Relaxed structures: Hf5Fe4Zn

Films of Hf5Fe4Zn with (110) faces were cut to different thicknesses. Each has the bulk's composition, and bare surfaces. The in-plane lattice was held at the bulk's, and all atoms relaxed.

Hf5Fe4Zn (P4/mmm), relaxed in PBEsol:
{"group": "P4/mmm", "cell": {"a": 3.112, "c": 15.869}, "sites": [["Fe", "2h", 0.5, 0.5, 0.0976], ["Fe", "2h", 0.5, 0.5, 0.2933], ["Hf", "1a", 0, 0, 0], ["Hf", "2g", 0, 0, 0.1947], ["Hf", "2g", 0, 0, 0.3898], ["Zn", "1d", 0.5, 0.5, 0.5]]}

The (110) surface of Hf5Fe4Zn (P4/mmm), 4.4 Å film, relaxed in PBEsol:
20
Lattice="15.8691 0 0 0 4.4006 0 0 0 15.2003" pbc="T T F"
Hf 0 2.2 6.48
Hf 3.057 2.2 6.486
Hf 6.036 2.2 6.497
Hf 9.833 2.2 6.497
Hf 12.812 2.2 6.486
Fe 4.633 0 6.732
Zn 7.935 0 6.687
Fe 11.236 0 6.732
Fe 1.53 0 6.768
Fe 14.339 0 6.768
Fe 1.53 2.2 8.433
Fe 14.339 2.2 8.433
Fe 4.633 2.2 8.468
Zn 7.935 2.2 8.514
Fe 11.236 2.2 8.468
Hf 0 0 8.721
Hf 3.057 0 8.714
Hf 6.036 0 8.703
Hf 9.833 0 8.703
Hf 12.812 0 8.714

The (110) surface of Hf5Fe4Zn (P4/mmm), 4.4 Å film, relaxed in r2SCAN:
20
Lattice="15.9828 0 0 0 4.4347 0 0 0 15.2003" pbc="T T F"
Hf 0 2.217 6.48
Hf 3.077 2.217 6.482
Hf 6.066 2.217 6.492
Hf 9.917 2.217 6.492
Hf 12.906 2.217 6.482
Fe 4.662 0 6.717
Zn 7.991 0 6.706
Fe 11.32 0 6.717
Fe 1.54 0 6.755
Fe 14.443 0 6.755
Fe 1.54 2.217 8.445
Fe 14.443 2.217 8.445
Fe 4.662 2.217 8.483
Zn 7.991 2.217 8.495
Fe 11.32 2.217 8.483
Hf 0 0 8.72
Hf 3.077 0 8.718
Hf 6.066 0 8.708
Hf 9.917 0 8.708
Hf 12.906 0 8.718

The (110) surface of Hf5Fe4Zn (P4/mmm), 6.6 Å film, spin-polarized, relaxed in PBEsol:
30
Lattice="15.8691 0 0 0 4.4006 0 0 0 17.4006" pbc="T T F"
Zn 7.935 0 6.52
Hf 0 2.2 6.489
Hf 3.068 2.2 6.479
Hf 6.058 2.2 6.468
Hf 9.811 2.2 6.468
Hf 12.801 2.2 6.479
Fe 1.512 0 6.645
Fe 14.357 0 6.645
Fe 4.655 0 6.69
Fe 11.215 0 6.69
Hf 0 0 8.7
Hf 3.1 0 8.7
Hf 6.161 0 8.7
Hf 9.708 0 8.7
Hf 12.77 0 8.7
Fe 1.565 2.2 8.7
Fe 4.683 2.2 8.7
Zn 7.935 2.2 8.7
Fe 11.186 2.2 8.7
Fe 14.305 2.2 8.7
Fe 4.655 0 10.71
Fe 11.215 0 10.71
Fe 1.512 0 10.756
Fe 14.357 0 10.756
Zn 7.935 0 10.88
Hf 0 2.2 10.912
Hf 3.068 2.2 10.922
Hf 6.058 2.2 10.933
Hf 9.811 2.2 10.933
Hf 12.801 2.2 10.922

The (110) surface of Hf5Fe4Zn (P4/mmm), 8.8 Å film, relaxed in PBEsol:
40
Lattice="15.8691 0 0 0 4.4006 0 0 0 19.6009" pbc="T T F"
Hf 6.05 2.2 6.431
Hf 9.819 2.2 6.431
Zn 7.935 0 6.506
Hf 0 2.2 6.517
Hf 3.066 2.2 6.491
Hf 12.803 2.2 6.491
Fe 1.535 0 6.723
Fe 4.661 0 6.71
Fe 11.208 0 6.71
Fe 14.334 0 6.723
Zn 7.935 2.2 8.604
Hf 0 0 8.711
Hf 3.093 0 8.703
Hf 6.171 0 8.67
Hf 9.698 0 8.67
Hf 12.777 0 8.703
Fe 1.564 2.2 8.68
Fe 4.691 2.2 8.653
Fe 11.178 2.2 8.653
Fe 14.305 2.2 8.68
Fe 1.564 0 10.921
Fe 4.691 0 10.948
Fe 11.178 0 10.948
Fe 14.305 0 10.921
Hf 0 2.2 10.89
Hf 3.093 2.2 10.898
Hf 6.171 2.2 10.931
Hf 9.698 2.2 10.931
Hf 12.777 2.2 10.898
Zn 7.935 0 10.996
Fe 1.535 2.2 12.878
Fe 4.661 2.2 12.891
Fe 11.208 2.2 12.891
Fe 14.334 2.2 12.878
Hf 0 0 13.084
Hf 3.066 0 13.11
Hf 12.803 0 13.11
Zn 7.935 2.2 13.095
Hf 6.05 0 13.17
Hf 9.819 0 13.17
